Crystal record: Pd4As (P-421c)

The starting structure is a calculated one from the Alexandria database (agm005544832).

Method
The geometry is from r2SCAN (our DFT code, 500 eV cutoff) under symmetry constraints. Single-point runs followed with the hybrid HSE06 (our DFT code). Values from PBEsol (our DFT code) and the machine-learned potential PET-OMat-S follow a separate relaxation.

Computing times, on virtual CPUs of a shared Intel Xeon server
Method | k-points | One run
r2SCAN (our DFT code) | 6×6×6 | 2.5 min on 1 CPU
r2SCAN (VASP) | 6×6×6 | not given
PBEsol (our DFT code) | 6×6×6 | 2 min on 1 CPU
TM (VASP) | 6×6×6 | not given
r2SCAN+SOC (our DFT code) | 6×6×6 | 3.4 min on 2 CPUs
HSE06 (our DFT code) | 6×6×6 | 2 min on 8 CPUs
PET-OMat-S | n/a | under 1 s on 1 CPU
One run is the wall time to compute the 10-atom cell from scratch, at fixed geometry with those k-points, plus any analysis of its bands, orbitals and charges, which differs between methods.

HSE06 tends to make a metal's bands too wide and its moments too large, so a GGA is often nearer to measurement. The density of states is a broadened average over interpolated bands, and can be 20% or more from the value at the Fermi level itself.

Structure
data_Pd4As
_symmetry_space_group_name_H-M 'P-421c'
_symmetry_Int_Tables_number 114
_cell_length_a 5.207
_cell_length_b 5.207
_cell_length_c 5.712
_cell_angle_alpha 90
_cell_angle_beta 90
_cell_angle_gamma 90
loop_
_atom_site_label
_atom_site_fract_x
_atom_site_fract_y
_atom_site_fract_z
As1 0 0 0
Pd1 0.1252 0.2662 0.3456

Stability
At 0 K, PBEsol finds no imaginary vibration at the zone centre.

Properties
Formation energy (eV/atom): r2SCAN gives −0.310, PBEsol gives −0.296, PET-OMat-S gives −0.289
Volume per atom (Å³): r2SCAN gives 15.49, PBEsol gives 15.09, PET-OMat-S gives 15.88
Bulk modulus (GPa): PBEsol gives 179, PET-OMat-S gives 144
Density of states at E_F (states/eV per atom): r2SCAN gives 0.55, HSE06 gives 0.44, PBEsol gives 0.58
Shear modulus (GPa): PBEsol gives 40, PET-OMat-S gives 35
Debye temperature from elasticity (K): PBEsol gives 259, PET-OMat-S gives 244
Highest phonon at Γ (cm⁻¹): PBEsol gives 247, PET-OMat-S gives 228

It has no band gap in r2SCAN, and the states at the Fermi level are mainly Pd d. It has none in HSE06 either.